Relaxed structures: CaCuP

Biaxial strain was applied to CaCuP in the (0001) plane. Positive strain is tensile. Indices refer to the conventional cell of the ordered crystal (P63/mmc). The atoms and the rest of the lattice relaxed, so that the only stress is the imposed one.

CaCuP (P63/mmc), -1.5% biaxial strain in the (0001) plane, relaxed in r2SCAN (VASP):
{"group": "P6_3/mmc", "cell": {"a": 3.954, "c": 7.99}, "sites": [["Ca", "2a", 0, 0, 0], ["Cu", "2d", "1/3", "2/3", 0.75], ["P", "2c", "1/3", "2/3", 0.25]]}

CaCuP (P63/mmc), -1.5% biaxial strain in the (0001) plane, relaxed in PBEsol (VASP):
{"group": "P6_3/mmc", "cell": {"a": 3.926, "c": 7.902}, "sites": [["Ca", "2a", 0, 0, 0], ["Cu", "2d", "1/3", "2/3", 0.75], ["P", "2c", "1/3", "2/3", 0.25]]}

CaCuP (P63/mmc), -0.75% biaxial strain in the (0001) plane, relaxed in r2SCAN (VASP):
{"group": "P6_3/mmc", "cell": {"a": 3.984, "c": 7.948}, "sites": [["Ca", "2a", 0, 0, 0], ["Cu", "2d", "1/3", "2/3", 0.75], ["P", "2c", "1/3", "2/3", 0.25]]}

CaCuP (P63/mmc), -0.75% biaxial strain in the (0001) plane, relaxed in PBEsol (VASP):
{"group": "P6_3/mmc", "cell": {"a": 3.956, "c": 7.851}, "sites": [["Ca", "2a", 0, 0, 0], ["Cu", "2d", "1/3", "2/3", 0.75], ["P", "2c", "1/3", "2/3", 0.25]]}

CaCuP (P63/mmc), +0.75% biaxial strain in the (0001) plane, relaxed in r2SCAN (VASP):
{"group": "P6_3/mmc", "cell": {"a": 4.044, "c": 7.86}, "sites": [["Ca", "2a", 0, 0, 0], ["Cu", "2d", "1/3", "2/3", 0.75], ["P", "2c", "1/3", "2/3", 0.25]]}

CaCuP (P63/mmc), +0.75% biaxial strain in the (0001) plane, relaxed in PBEsol (VASP):
{"group": "P6_3/mmc", "cell": {"a": 4.016, "c": 7.757}, "sites": [["Ca", "2a", 0, 0, 0], ["Cu", "2d", "1/3", "2/3", 0.75], ["P", "2c", "1/3", "2/3", 0.25]]}

CaCuP (P63/mmc), +1.5% biaxial strain in the (0001) plane, relaxed in r2SCAN (VASP):
{"group": "P6_3/mmc", "cell": {"a": 4.074, "c": 7.819}, "sites": [["Ca", "2a", 0, 0, 0], ["Cu", "2d", "1/3", "2/3", 0.75], ["P", "2c", "1/3", "2/3", 0.25]]}

CaCuP (P63/mmc), +1.5% biaxial strain in the (0001) plane, relaxed in PBEsol (VASP):
{"group": "P6_3/mmc", "cell": {"a": 4.046, "c": 7.71}, "sites": [["Ca", "2a", 0, 0, 0], ["Cu", "2d", "1/3", "2/3", 0.75], ["P", "2c", "1/3", "2/3", 0.25]]}

CaCuP (P63/mmc), +1.5% biaxial strain in the (0001) plane, other dimensions held, relaxed in r2SCAN (VASP):
{"group": "P6_3/mmc", "cell": {"a": 4.074, "c": 7.903}, "sites": [["Ca", "2a", 0, 0, 0], ["Cu", "2d", "1/3", "2/3", 0.75], ["P", "2c", "1/3", "2/3", 0.25]]}

CaCuP (P63/mmc), +1.5% biaxial strain in the (0001) plane, other dimensions held, relaxed in PBEsol (VASP):
{"group": "P6_3/mmc", "cell": {"a": 4.046, "c": 7.803}, "sites": [["Ca", "2a", 0, 0, 0], ["Cu", "2d", "1/3", "2/3", 0.75], ["P", "2c", "1/3", "2/3", 0.25]]}
